Relaxed structures: Y2Si3N4O3

In Y2Si3N4O3, a fraction x of the Y atoms was replaced by Sc. Every composition used one cell of 24 atoms with 4 of these sites, and the atoms and the lattice relaxed.

Sc2Si3N4O3 (P-421m), unstable to distortion according to a learned potential, relaxed in PBEsol (VASP):
{"group": "P-42_1m", "cell": {"a": 7.44, "c": 4.716}, "sites": [["N", "8f", 0.0885, 0.8396, 0.7782], ["O", "2c", 0, 0.5, 0.7931], ["O", "4e", 0.1283, 0.6283, 0.2854], ["Sc", "4e", 0.1667, 0.3333, 0.4762], ["Si", "2a", 0, 0, 0], ["Si", "4e", 0.1464, 0.6464, 0.9394]]}
